Relaxed structures: Cd5HgTe6

In Cd5HgTe6, one Te atom in 18 (site 3 of 3) was replaced by Cl, Sb or Bi. All runs used one cell of 36 atoms, in which the atoms and the lattice relaxed.

Cd5HgTe6 (P1), relaxed in r2SCAN:
36
Lattice="4.3998 -3.2811 8.7983 -2.9342 6.5594 8.7978 -7.3353 -9.8414 0.0019" pbc="T T T"
Te -5.135 -7.107 0.735
Cd -2.935 -5.468 1.466
Te -0.732 -0.542 2.194
Cd -5.869 -8.746 2.934
Te -3.674 -3.832 3.665
Hg -1.467 -2.189 4.399
Te -6.596 -7.112 5.137
Te 0.739 -3.832 5.135
Cd -4.401 -12.027 5.868
Cd -4.401 -5.466 5.867
Cd -4.4 1.094 5.866
Te -2.203 -7.104 6.606
Te -2.203 -0.543 6.605
Cd -0.001 -5.468 7.333
Cd -7.335 -2.188 7.333
Cd 0 1.092 7.332
Te -5.135 -3.828 8.066
Te 2.2 -0.547 8.065
Te -5.135 2.733 8.065
Cd -2.935 -8.753 8.8
Cd -2.935 -2.192 8.799
Cd -2.935 4.369 8.798
Te -0.735 -3.828 9.532
Te -0.735 2.733 9.531
Cd -5.87 -5.469 10.265
Cd 1.465 -2.188 10.264
Te -3.667 -7.104 10.993
Te -3.667 -0.544 10.992
Cd -1.469 -5.467 11.731
Cd -1.468 1.094 11.731
Te -6.609 -3.833 12.463
Te 0.726 -0.552 12.462
Hg -4.402 -8.751 13.198
Hg -4.402 -2.19 13.198
Te -2.195 -3.833 13.934
Te -5.138 -7.105 15.405

Cd5HgTe6 (P1), relaxed in PBEsol:
36
Lattice="4.3538 -3.2489 8.7029 -2.9047 6.4937 8.7024 -7.2599 -9.7435 0.0029" pbc="T T T"
Te -5.083 -7.036 0.728
Cd -2.905 -5.414 1.45
Te -0.725 -0.536 2.17
Cd -5.808 -8.661 2.903
Te -3.636 -3.794 3.625
Hg -1.452 -2.168 4.352
Te -6.528 -7.042 5.082
Te 0.731 -3.794 5.08
Cd -4.356 -5.413 5.804
Cd 2.903 -2.165 5.803
Cd -4.356 1.082 5.803
Te -2.18 -7.033 6.535
Te -2.18 -0.538 6.534
Cd -0.001 -5.414 7.255
Cd -7.26 -2.167 7.256
Cd -0.001 1.081 7.254
Te -5.082 -3.789 7.979
Te 2.177 -0.541 7.978
Te -5.082 2.706 7.978
Cd -2.906 -8.665 8.705
Cd -2.906 -2.169 8.704
Cd -2.905 4.326 8.703
Te -0.729 -3.79 9.429
Te -0.729 2.706 9.428
Cd -5.81 -5.416 10.153
Cd 1.449 -2.167 10.151
Te -3.631 -7.033 10.875
Te -3.63 -0.538 10.874
Cd -1.454 -5.414 11.604
Cd -1.454 1.081 11.603
Te -6.541 -3.796 12.329
Te 0.718 -0.547 12.327
Hg -4.358 -8.665 13.056
Hg -4.357 -2.17 13.055
Te -2.174 -3.796 13.784
Te -5.086 -7.035 15.238

Cd5HgTe6 (started in P1), relaxed in HSE06:
{"group": "C2", "cell": {"a": 14.676, "b": 6.564, "c": 9.282, "beta": 108.44}, "sites": [["Cd", "2a", 0, 0.6661, 0], ["Cd", "4c", 0.1666, 0.1666, 0.8332], ["Cd", "4c", 0.1666, 0.167, 0.3334], ["Hg", "2b", 0, 0.6667, 0.5], ["Te", "4c", 0, 0.9167, 0.2498], ["Te", "4c", 0.1667, 0.4166, 0.0833], ["Te", "4c", 0.1668, 0.4167, 0.5834]]}

Cl substituting for Te (site 3 of 3) in Cd5HgTe6 (P1), 1 in 18, relaxed in r2SCAN:
36
Lattice="4.4078 -3.2813 8.7963 -2.9551 6.5776 8.8101 -7.3231 -9.8293 -0.0062" pbc="T T T"
Te -5.175 -7.12 0.715
Cd -2.959 -5.471 1.437
Te -0.722 -0.518 2.119
Cd -5.864 -8.74 2.945
Te -3.706 -3.832 3.631
Hg -1.509 -2.147 4.335
Te -6.532 -7.147 5.186
Te 0.711 -3.795 5.156
Cd -4.361 1.103 5.823
Cd -4.39 -5.418 5.878
Te -2.224 -7.115 6.582
Te -2.169 -0.537 6.613
Cd 0.001 -5.499 7.319
Cd -7.328 -2.149 7.316
Cd -0.005 1.099 7.377
Te -5.152 -3.8 8.082
Cl 2.198 -0.534 8.086
Cd -2.879 -8.679 8.818
Cd -2.96 -2.154 8.805
Cd -2.943 4.32 8.799
Te -0.734 -3.794 9.476
Te -0.719 2.724 9.573
Cd -5.88 -5.416 10.307
Cd 1.446 -2.207 10.299
Te -3.702 -7.105 10.985
Te -3.687 -0.498 10.985
Cd -1.477 -5.464 11.668
Cd -1.491 1.112 11.79
Te 0.75 -0.505 12.429
Te -6.632 -3.794 12.518
Hg -4.352 -2.177 13.188
Hg -4.335 -8.722 13.297
Te -2.153 -3.836 13.9
Cd -0.027 4.361 14.675
Te -5.164 -7.042 15.466
Te -0.744 -0.558 16.828

Cl substituting for Te (site 3 of 3) in Cd5HgTe6 (P1), 1 in 18, relaxed in PBEsol:
36
Lattice="4.359 -3.24 8.6976 -2.9173 6.5105 8.7146 -7.2543 -9.7341 -0.0106" pbc="T T T"
Te -5.125 -7.051 0.703
Cd -2.936 -5.418 1.419
Te -0.706 -0.516 2.098
Cd -5.812 -8.646 2.91
Te -3.661 -3.789 3.59
Hg -1.488 -2.129 4.285
Te -6.481 -7.051 5.114
Te 0.699 -3.756 5.099
Cd -4.349 -5.357 5.812
Cd -4.315 1.086 5.766
Te -2.211 -7.04 6.509
Te -2.141 -0.535 6.532
Cd -0.011 -5.443 7.24
Cd -7.247 -2.132 7.236
Cd 0 1.093 7.285
Cl -5.07 -10.256 7.977
Te -5.093 -3.762 7.999
Cd -2.884 -8.61 8.711
Cd -2.925 -2.127 8.709
Cd -2.906 4.272 8.702
Te -0.726 -3.752 9.373
Te -0.703 2.698 9.468
Cd -5.823 -5.362 10.196
Cd 1.439 -2.175 10.169
Te -3.663 -7.03 10.869
Te -3.645 -0.492 10.869
Cd -1.461 -5.4 11.542
Cd -1.474 1.107 11.658
Te 0.741 -0.5 12.293
Te -6.565 -3.749 12.38
Hg -4.316 -2.152 13.047
Hg -4.324 -8.633 13.124
Te -2.134 -3.788 13.746
Cd -0.018 4.317 14.515
Te -5.1 -6.98 15.285
Te -0.734 -0.545 16.643

Cl substituting for Te (site 3 of 3) in Cd5HgTe6 (P1), 1 in 18, relaxed in HSE06:
36
Lattice="4.4073 -3.294 8.8266 -2.9448 6.5714 8.8237 -7.3415 -9.8575 0.0071" pbc="T T T"
Te -5.179 -7.139 0.732
Cd -2.965 -5.481 1.459
Te -0.727 -0.529 2.156
Cd -5.878 -8.763 2.964
Te -3.695 -3.838 3.661
Hg -1.498 -2.166 4.362
Te -6.563 -7.157 5.199
Te 0.702 -3.821 5.176
Cd -4.398 -5.448 5.895
Cd -4.374 1.087 5.854
Te -2.224 -7.144 6.605
Te -2.172 -0.56 6.629
Cd -7.337 -2.178 7.339
Cd -0.001 -5.52 7.352
Cd -0.017 1.105 7.373
Te -5.151 -3.824 8.102
Cl 2.196 -0.54 8.115
Te -5.144 2.711 8.069
Cd -2.957 -2.176 8.832
Cd -2.937 4.33 8.821
Cd -2.883 -8.705 8.853
Te -0.736 -3.823 9.519
Te -0.715 2.712 9.59
Cd -5.883 -5.451 10.321
Cd 1.443 -2.226 10.338
Te -3.702 -7.132 11.032
Te -3.693 -0.534 11.027
Cd -1.476 -5.483 11.725
Cd -1.491 1.092 11.805
Te -6.627 -3.828 12.546
Te 0.742 -0.535 12.482
Hg -4.365 -2.207 13.224
Hg -4.369 -8.766 13.303
Te -2.175 -3.858 13.956
Cd -0.003 4.324 14.669
Te -5.162 -7.104 15.503

Sb substituting for Te (site 3 of 3) in Cd5HgTe6 (P1), 1 in 18, relaxed in r2SCAN:
36
Lattice="4.4021 -3.2717 8.8155 -2.9082 6.5296 8.7971 -7.3445 -9.8268 -0.0006" pbc="T T T"
Te -5.126 -7.078 0.744
Te -0.738 -0.549 2.222
Cd -5.878 -8.729 2.925
Te -3.664 -3.83 3.677
Hg -1.444 -2.201 4.431
Te -6.617 -7.104 5.136
Te 0.766 -3.835 5.134
Cd -4.438 -11.937 5.917
Cd -4.401 -5.489 5.86
Te -2.189 -7.084 6.63
Te -2.21 -0.549 6.612
Cd 0.005 -5.436 7.347
Cd -7.336 -2.201 7.346
Cd 0.068 1.016 7.328
Sb -5.13 -10.375 8.084
Te -5.127 -3.839 8.058
Te -5.108 2.724 8.08
Cd -2.991 -8.796 8.784
Cd -2.915 -2.219 8.797
Cd -2.906 4.37 8.806
Te -0.715 2.707 9.513
Te -0.72 -3.832 9.568
Cd -5.859 -5.49 10.25
Cd 1.498 -2.134 10.213
Cd -5.83 1.073 10.275
Te -3.648 -7.094 10.999
Te -3.636 -0.568 10.997
Cd -1.433 1.074 11.715
Cd -1.46 -5.463 11.764
Te -6.591 -3.851 12.449
Te 0.743 -0.574 12.492
Hg -4.412 -8.728 13.19
Hg -4.415 -2.19 13.211
Te -2.201 -3.831 13.96
Cd -0.007 -2.19 14.693
Te -5.137 -7.097 15.41

Sb substituting for Te (site 3 of 3) in Cd5HgTe6 (P1), 1 in 18, relaxed in PBEsol:
36
Lattice="4.3558 -3.2375 8.7224 -2.8781 6.4604 8.704 -7.2696 -9.7246 0.0005" pbc="T T T"
Te -5.076 -7.003 0.737
Te -0.734 -0.541 2.199
Cd -5.817 -8.641 2.895
Te -3.627 -3.79 3.639
Hg -1.431 -2.18 4.381
Te -6.549 -7.033 5.084
Te 0.759 -3.795 5.08
Cd -4.356 -5.435 5.799
Cd -4.393 -11.817 5.853
Te -2.185 -0.542 6.542
Te -2.165 -7.011 6.56
Cd 0.004 -5.379 7.269
Cd -7.262 -2.18 7.271
Cd 0.063 1.008 7.252
Sb -5.077 -10.267 8.001
Te -5.074 -3.799 7.972
Te -5.055 2.695 7.997
Cd -2.958 -8.697 8.693
Cd -2.886 -2.195 8.703
Cd -2.877 4.326 8.713
Te -0.709 2.679 9.412
Te -0.713 -3.792 9.469
Cd -5.801 -5.432 10.14
Cd 1.478 -2.115 10.109
Cd -5.77 1.059 10.166
Te -3.613 -7.022 10.883
Te -3.599 -0.564 10.882
Cd -1.449 -5.408 11.64
Cd -1.418 1.061 11.591
Te -6.524 -3.814 12.319
Te 0.736 -0.569 12.361
Hg -4.365 -8.641 13.054
Hg -4.368 -2.171 13.07
Te -2.179 -3.793 13.814
Cd -0.009 -2.168 14.54
Te -5.086 -7.024 15.247

Sb substituting for Te (site 3 of 3) in Cd5HgTe6 (P1), 1 in 18, relaxed in HSE06:
36
Lattice="4.4057 -3.2803 8.8081 -2.929 6.5477 8.7993 -7.3419 -9.8334 0.0023" pbc="T T T"
Te -5.124 -7.092 0.743
Te -0.74 -0.55 2.219
Cd -5.874 -8.738 2.933
Te -3.667 -3.826 3.675
Hg -1.456 -2.195 4.426
Te -6.621 -7.103 5.137
Te 0.753 -3.827 5.133
Cd -4.42 -11.965 5.919
Cd -4.404 -5.484 5.864
Te -2.192 -7.096 6.616
Te -2.216 -0.543 6.604
Cd 0.005 -5.448 7.341
Cd -7.344 -2.194 7.345
Cd 0.055 1.033 7.339
Te -5.136 -3.835 8.063
Sb 2.207 -0.548 8.08
Te -5.13 2.735 8.075
Cd -2.978 -8.802 8.78
Cd -2.926 -2.206 8.796
Cd -2.927 4.379 8.808
Te -0.732 2.724 9.522
Te -0.731 -3.835 9.556
Cd 1.492 -2.15 10.216
Cd -5.865 -5.484 10.262
Cd -5.85 1.087 10.276
Te -3.657 -7.108 10.997
Te -3.653 -0.558 11.001
Cd -1.448 1.088 11.725
Cd -1.467 -5.468 11.756
Te -6.602 -3.84 12.46
Te 0.737 -0.561 12.481
Hg -4.411 -8.74 13.191
Hg -4.421 -2.183 13.206
Te -2.213 -3.828 13.948
Cd -0.012 -2.189 14.681
Te -5.141 -7.107 15.403

Bi substituting for Te (site 3 of 3) in Cd5HgTe6 (P1), 1 in 18, relaxed in r2SCAN:
36
Lattice="4.4095 -3.2775 8.8312 -2.9127 6.5405 8.8123 -7.356 -9.8432 -0.0006" pbc="T T T"
Te -5.117 -7.095 0.749
Te -0.733 -0.557 2.233
Cd -5.888 -8.744 2.929
Te -3.672 -3.835 3.682
Hg -1.447 -2.213 4.438
Te -6.623 -7.109 5.136
Te 0.761 -3.852 5.138
Cd -4.429 -11.989 5.869
Cd -4.404 -5.495 5.868
Te -2.184 -7.086 6.628
Te -2.231 -0.56 6.617
Cd 0.011 1.049 7.318
Cd 0.013 -5.446 7.363
Cd -7.346 -2.204 7.357
Bi -5.135 -10.393 8.103
Te -5.135 -3.844 8.064
Te -5.116 2.729 8.103
Cd -2.937 -8.769 8.815
Cd -2.924 -2.225 8.813
Cd -2.914 4.377 8.825
Te -0.719 2.715 9.535
Te -0.733 -3.849 9.586
Cd -5.867 -5.495 10.254
Cd 1.479 -2.175 10.29
Cd -5.831 1.074 10.299
Te -3.659 -7.097 11.026
Te -3.638 -0.572 11.014
Cd -1.436 1.069 11.732
Cd -1.466 -5.472 11.792
Te -6.594 -3.85 12.452
Te 0.741 -0.567 12.534
Hg -4.413 -8.74 13.216
Hg -4.415 -2.195 13.23
Te -2.206 -3.837 13.987
Cd -0.018 -2.191 14.729
Te -5.14 -7.113 15.442

Bi substituting for Te (site 3 of 3) in Cd5HgTe6 (P1), 1 in 18, relaxed in PBEsol:
36
Lattice="4.3631 -3.2433 8.7376 -2.8821 6.4719 8.7189 -7.2813 -9.7422 0.0002" pbc="T T T"
Te -5.067 -7.021 0.742
Te -0.729 -0.548 2.211
Cd -5.828 -8.656 2.898
Te -3.635 -3.796 3.643
Hg -1.433 -2.191 4.388
Te -6.554 -7.039 5.083
Te 0.754 -3.812 5.083
Cd -4.384 -11.87 5.803
Cd -4.359 -5.441 5.806
Te -2.207 -0.554 6.546
Te -2.16 -7.013 6.557
Cd 0.007 1.04 7.242
Cd 0.013 -5.389 7.285
Cd -7.272 -2.183 7.28
Bi -5.081 -10.286 8.019
Te -5.082 -3.805 7.976
Te -5.062 2.701 8.02
Cd -2.903 -8.67 8.724
Cd -2.895 -2.202 8.718
Cd -2.884 4.335 8.733
Te -0.713 2.688 9.434
Te -0.728 -3.81 9.486
Cd -5.809 -5.438 10.143
Cd 1.456 -2.155 10.185
Cd -5.77 1.06 10.191
Te -3.625 -7.024 10.91
Te -3.601 -0.568 10.897
Cd -1.422 1.057 11.607
Cd -1.455 -5.419 11.668
Te -6.527 -3.812 12.32
Te 0.733 -0.562 12.403
Hg -4.367 -8.654 13.079
Hg -4.368 -2.176 13.088
Te -2.184 -3.799 13.84
Cd -0.019 -2.168 14.576
Te -5.089 -7.041 15.278

Bi substituting for Te (site 3 of 3) in Cd5HgTe6 (P1), 1 in 18, relaxed in HSE06:
36
Lattice="4.4223 -3.2861 8.8473 -2.9247 6.5341 8.8215 -7.3605 -9.8302 0.0054" pbc="T T T"
Te -5.113 -7.098 0.757
Te -0.733 -0.563 2.236
Cd -5.891 -8.736 2.948
Te -3.677 -3.829 3.689
Hg -1.46 -2.205 4.44
Te -6.632 -7.096 5.151
Te 0.751 -3.835 5.16
Cd -4.406 -5.485 5.884
Te -2.185 -7.091 6.636
Te -2.241 -0.563 6.622
Cd -0.003 1.048 7.328
Cd 0.018 -5.453 7.378
Cd -7.347 -2.2 7.363
Te -5.138 -3.841 8.085
Bi 2.218 -0.556 8.122
Te -5.134 2.722 8.107
Cd -2.906 -8.776 8.83
Cd -2.928 -2.216 8.832
Cd -2.927 4.362 8.834
Te -0.735 -3.85 9.597
Te -0.723 2.711 9.555
Cd -5.868 -5.491 10.278
Cd 1.485 -2.192 10.322
Cd -5.84 1.075 10.314
Te -3.665 -7.114 11.041
Te -3.645 -0.571 11.04
Cd -1.464 -5.482 11.803
Cd -1.443 1.074 11.762
Te -6.597 -3.841 12.48
Te 0.742 -0.562 12.552
Hg -4.409 -8.74 13.244
Hg -4.408 -2.196 13.25
Te -2.21 -3.845 14
Cd -7.33 -5.459 14.693
Cd -0.015 -2.201 14.743
Te -5.137 -7.119 15.472
